Relaxed structures: Mg2Cd2ZnS5

The amount of Ga in Mg2Cd2ZnS5 was varied, by putting it in place of one Cd atom (site 1 of 2) in cells of 30 and 20 atoms. In each cell the atoms and the lattice relaxed.

Mg2Cd2ZnS5 (Cm), relaxed in r2SCAN:
{"group": "Cm", "cell": {"a": 13.336, "b": 4.015, "c": 9.869, "beta": 119.38}, "sites": [["Cd", "2a", 0.1041, 0.5, 0.4065], ["Cd", "2a", 0.4935, 0.5, 0.9861], ["Mg", "2a", 0.1984, 0, 0.8016], ["Mg", "2a", 0.3017, 0.5, 0.2067], ["S", "2a", 0.102, 0.5, 0.1487], ["S", "2a", 0.2158, 0, 0.5662], ["S", "2a", 0.2919, 0.5, 0.9524], ["S", "2a", 0.3978, 0, 0.3568], ["S", "2a", 0.4935, 0.5, 0.7283], ["Zn", "2a", 0.4013, 0, 0.5967]]}

Mg2Cd2ZnS5 (Cm), relaxed in r2SCAN+D3(BJ)-ATM:
{"group": "Cm", "cell": {"a": 13.283, "b": 3.998, "c": 9.831, "beta": 119.38}, "sites": [["Cd", "2a", 0.1041, 0.5, 0.4066], ["Cd", "2a", 0.4933, 0.5, 0.9858], ["Mg", "2a", 0.1984, 0, 0.8017], ["Mg", "2a", 0.3017, 0.5, 0.2067], ["S", "2a", 0.102, 0.5, 0.1487], ["S", "2a", 0.216, 0, 0.5666], ["S", "2a", 0.2918, 0.5, 0.9525], ["S", "2a", 0.3977, 0, 0.3566], ["S", "2a", 0.4936, 0.5, 0.7281], ["Zn", "2a", 0.4014, 0, 0.5967]]}

Ga substituting for Cd (site 1 of 2) in Mg2Cd2ZnS5 (Cm), 16.7% Ga, relaxed in r2SCAN:
30
Lattice="-6.6569 -6.0135 0.004 -6.6569 6.0135 0.004 4.8465 0 -8.6117" pbc="T T T"
S -1.219 -3.92 -7.376
S -1.219 -0.089 -7.376
S -1.168 4.009 -7.336
Mg -5.447 -2.004 -6.824
Mg 1.184 -0.012 -6.837
Mg -5.473 2.016 -6.833
S -4.92 -4.018 -5.539
S -4.92 0.009 -5.539
S -4.908 4.009 -5.534
Cd -2.406 -4.011 -5.11
Cd -2.406 0.002 -5.11
Cd -2.391 4.009 -5.117
S -1.68 -2.004 -3.735
S -8.337 -0.001 -3.726
S -1.68 2.006 -3.73
Zn -6.013 -4.014 -3.46
Zn -6.013 0.005 -3.46
Zn -6.012 4.009 -3.463
S -5.443 -2.004 -2.296
S 1.245 -0.003 -2.33
S -5.412 2.007 -2.326
Mg -3.045 -2.004 -1.709
Mg -9.693 -0.005 -1.694
Mg -3.036 2.01 -1.698
S -9.099 -2.004 -0.375
S -2.543 0 -0.403
S -9.2 2.004 -0.399
Ga -6.658 -2.004 -0.116
Cd -0.015 0.011 -0.119
Cd -6.672 1.993 -0.115

Ga substituting for Cd (site 1 of 2) in Mg2Cd2ZnS5 (Cm), 16.7% Ga, relaxed in PBEsol:
30
Lattice="-6.6146 -5.9914 -0.0004 -6.6146 5.9914 -0.0004 4.8101 0 -8.5575" pbc="T T T"
S -1.223 -3.904 -7.347
S -1.223 -0.091 -7.347
S -1.165 3.994 -7.303
Mg -5.406 -1.997 -6.784
Mg 1.177 -0.008 -6.786
Mg -5.437 2.005 -6.787
S -4.885 -3.999 -5.488
S -4.885 0.004 -5.488
S -4.873 3.994 -5.491
Cd -2.391 -3.992 -5.087
Cd -2.391 -0.002 -5.087
Cd -2.375 3.994 -5.1
S -1.675 -1.997 -3.732
S -8.288 0 -3.737
S -1.674 1.997 -3.737
Zn -5.987 -4.005 -3.432
Zn -5.987 0.011 -3.432
Zn -5.981 3.994 -3.442
S -5.45 -1.997 -2.252
S 1.22 -0.006 -2.314
S -5.395 2.003 -2.314
Mg -3.034 -1.997 -1.703
Mg -9.633 -0.004 -1.702
Mg -3.018 2.001 -1.701
S -9 -1.997 -0.384
S -2.518 0.002 -0.402
S -9.133 1.995 -0.402
Ga -6.608 -1.997 -0.104
Cd -0.014 0.007 -0.115
Cd -6.628 1.99 -0.115

Ga substituting for Cd (site 1 of 2) in Mg2Cd2ZnS5 (Cm), 16.7% Ga, relaxed in r2SCAN+D3(BJ)-ATM:
30
Lattice="-6.6306 -5.9876 0.0047 -6.6306 5.9876 0.0047 4.8283 0 -8.5779" pbc="T T T"
S -1.215 -3.899 -7.347
S -1.215 -0.092 -7.347
S -1.164 3.992 -7.307
Mg -5.426 -1.996 -6.796
Mg 1.178 -0.012 -6.811
Mg -5.453 2.008 -6.806
S -4.901 -4.002 -5.518
S -4.901 0.01 -5.518
S -4.889 3.992 -5.512
Cd -2.397 -3.994 -5.088
Cd -2.397 0.003 -5.088
Cd -2.383 3.992 -5.096
S -1.671 -1.996 -3.718
S -8.303 -0.001 -3.707
S -1.672 1.997 -3.712
Zn -5.987 -3.997 -3.446
Zn -5.987 0.005 -3.446
Zn -5.985 3.992 -3.448
S -5.418 -1.996 -2.288
S 1.242 -0.003 -2.322
S -5.388 1.999 -2.318
Mg -3.031 -1.996 -1.701
Mg -9.654 -0.005 -1.685
Mg -3.024 2.001 -1.689
S -9.065 -1.996 -0.371
S -2.533 0 -0.399
S -9.164 1.996 -0.394
Ga -6.634 -1.996 -0.12
Cd -0.014 0.013 -0.121
Cd -6.645 1.982 -0.116

Ga substituting for Cd (site 1 of 2) in Mg2Cd2ZnS5 (Cm), 25% Ga, relaxed in r2SCAN:
20
Lattice="6.6398 2.0041 -0.0013 -0.0029 8.0259 0.0102 1.8068 -1.9963 8.6064" pbc="T T T"
S 0.607 1.964 1.236
S 0.581 6.075 1.239
Mg 3.006 2.008 1.774
Mg 2.979 6.017 1.782
S 3.542 4.014 3.07
S 3.535 8.022 3.074
Cd 6.058 4.035 3.496
Cd 6.047 8.021 3.503
S 6.762 2.01 4.863
S 6.768 6.028 4.894
Zn 2.442 0 5.141
Zn 2.453 4.017 5.149
S 3.045 2.002 6.273
S 3.017 6.025 6.319
Mg 5.419 2.003 6.903
Mg 5.41 6.033 6.923
S 6.012 0.007 8.222
S 5.896 4.014 8.207
Cd 1.782 2.02 8.479
Ga 1.823 6.04 8.526

Ga substituting for Cd (site 1 of 2) in Mg2Cd2ZnS5 (Cm), 25% Ga, relaxed in PBEsol:
20
Lattice="6.5994 1.997 0.0043 -0.0039 8.0009 0.0096 1.8035 -1.9909 8.5529" pbc="T T T"
S 0.604 1.957 1.214
S 0.573 6.054 1.22
Mg 2.999 2.005 1.774
Mg 2.967 5.994 1.783
S 3.536 4.002 3.075
S 3.524 7.995 3.073
Cd 6.033 4.019 3.469
Cd 6.015 7.997 3.477
S 6.724 2.002 4.814
S 6.727 6.009 4.843
Zn 2.425 0.002 5.118
Zn 2.434 4.003 5.129
S 3.013 1.996 6.237
S 2.973 6.007 6.301
Mg 5.388 1.997 6.855
Mg 5.377 6.012 6.874
S 6.006 0.006 8.17
S 5.875 4 8.157
Cd 1.778 2.012 8.433
Ga 1.822 6.018 8.482

Ga substituting for Cd (site 1 of 2) in Mg2Cd2ZnS5 (Cm), 25% Ga, relaxed in r2SCAN+D3(BJ)-ATM:
20
Lattice="6.6155 1.9953 -0.0025 -0.0028 7.9906 0.0099 1.7987 -1.9878 8.5726" pbc="T T T"
S 0.603 1.952 1.229
S 0.578 6.051 1.232
Mg 2.992 1.999 1.767
Mg 2.966 5.991 1.775
S 3.528 3.996 3.056
S 3.521 7.987 3.06
Cd 6.034 4.018 3.481
Cd 6.023 7.985 3.487
S 6.737 2.001 4.845
S 6.745 6.002 4.877
Zn 2.434 0 5.121
Zn 2.447 3.999 5.129
S 3.035 1.993 6.247
S 3.01 5.999 6.293
Mg 5.399 1.994 6.876
Mg 5.391 6.007 6.896
S 5.986 0.007 8.192
S 5.872 3.995 8.176
Cd 1.773 2.01 8.444
Ga 1.812 6.013 8.486

Ga substituting for Cd (site 1 of 2) in Mg2Cd2ZnS5 (Cm), 25% Ga, relaxed in HSE06:
20
Lattice="6.6494 2.0147 0.0019 0 8.059 0.0041 1.8145 -2.0104 8.623" pbc="T T T"
S 0.611 1.973 1.237
S 0.591 6.088 1.239
Mg 3.015 2.021 1.771
Mg 2.992 6.04 1.775
S 3.557 4.033 3.064
S 3.547 8.056 3.059
Cd 6.071 4.048 3.506
Cd 6.057 8.05 3.506
S 6.761 2.015 4.865
S 6.767 6.052 4.899
Zn 2.447 0 5.147
Zn 2.458 4.032 5.157
S 3.054 2.009 6.292
S 3.018 6.051 6.348
Mg 5.431 2.011 6.917
Mg 5.421 6.056 6.937
S 6.037 0.008 8.233
S 5.918 4.029 8.213
Cd 1.794 2.018 8.502
Ga 1.84 6.052 8.556
